Computed properties of SbGaAlP3 (P3m1)

SbGaAlP3 was modelled from InGaAlP3 (P3m1; itself made from AlP by substitution) by replacing In by Sb.

How was it computed?
Structure relaxed by PBEsol in the program VASP. Relaxed separately: the machine-learned potential PET-OMat-S.

Computing times, on virtual CPUs of a shared server
Method | k-points | One run
PBEsol (VASP) | 11×11×4 | 1.9 min on 1 CPU
PET-OMat-S | n/a | under 1 s on 1 CPU
One run is the wall time to compute the 6-atom cell from scratch, at fixed geometry with those k-points, plus any analysis of its bands, orbitals and charges, which differs between methods.

A machine-learned potential finds that this structure, once disturbed, distorts and gains at least 89 meV per atom. The density of states is a broadened average over interpolated bands, and can be 20% or more from the value at the Fermi level itself. The formation energy's elemental references include orthorhombic P.

Where are the atoms?
The crystal is trigonal, P3m1 (No. 156), with a = 3.855 Å, c = 10.808 Å. Its sites are Al 1a (0, 0, 0.0237); P 1c (2/3, 1/3, 0.9577), 1b (1/3, 2/3, 0.5384), 1a (0, 0, 0.2484); Ga 1b (1/3, 2/3, 0.3141); Sb 1c (2/3, 1/3, 0.6676).

What is known of its stability?
At 0 K, PET-OMat-S finds it unstable against strain.

What does the calculation predict?
Property | Method and value
Formation energy (eV/atom) | PBEsol gives −0.105, PET-OMat-S gives −0.164
Volume per atom (Å³) | PBEsol gives 23.18, PET-OMat-S gives 24.00
Density of states at E_F (states/eV per atom) | PBEsol gives 0.31

It has no band gap in PBEsol.